Crystal record: Cs2AcLaS3O (Pm)

This crystal was modelled from Cs2AcLaS4 (P2/m) by replacing 25% of the S by Se in an ordered pattern, then replacing Se by O.

The geometry is from r2SCAN (our DFT code, 590 eV cutoff) under symmetry constraints. Single-point runs followed with the hybrid HSE06 (our DFT code). Values from PBEsol (our DFT code) follow a separate relaxation.

Computing times, on virtual CPUs of a shared AMD EPYC server
Method | k-points | One run
r2SCAN (our DFT code) | 4×6×3 | 93 s on 1 CPU
PBEsol (our DFT code) | 4×6×3 | 68 s on 1 CPU
mBJ (VASP) | 4×6×3 | not given
SCAN+rVV10 (VASP) | 4×6×3 | not given
PBEsol0 (VASP) | 2×3×2 | not given
HSE06 (our DFT code) | 2×3×2 | 91 s on 1 CPU
One run is the wall time to compute the 8-atom cell from scratch, at fixed geometry with those k-points, plus any analysis of its bands, orbitals and charges, which differs between methods.

Spin-orbit coupling is left out of the properties listed below, though the crystal holds Ac. The formation energy's elemental references include the S8 molecule.

The crystal is monoclinic, Pm (No. 6), with a = 7.371 Å, b = 4.212 Å, c = 8.521 Å, β = 105.4°. Its sites are O 1a (0.194, 0, 0.608); S 1a (0.772, 0, 0.315), 1b (0.266, 1/2, 0.300), 1b (0.737, 1/2, 0.713); Cs 1a (0.010, 0, 0.006), 1b (0.521, 1/2, 0.029); La 1b (0.019, 1/2, 0.515); Ac 1a (0.482, 0, 0.515). La has 2 O at 2.49 and 4 S at 2.90 to 3.00 Å; Ac has 1 O at 2.45 and 5 S at 2.96 to 3.08 Å.

Property | Method and value
Band gap (eV) | r2SCAN gives 2.79, HSE06 gives 3.35, PBEsol gives 2.34
Formation energy (eV/atom) | r2SCAN gives −2.298, PBEsol gives −2.049
Volume per atom (Å³) | r2SCAN gives 31.87, PBEsol gives 30.68
Mean static permittivity | r2SCAN gives 18.6, PBEsol gives 15.2
Bulk modulus (GPa) | PBEsol gives 35
Harmonic-mean electron mass (m_e) | r2SCAN gives 0.637, PBEsol gives 0.636

In r2SCAN the gap is indirect; the valence edge is mainly S p.

At 0 K, r2SCAN finds no imaginary vibration at the zone centre.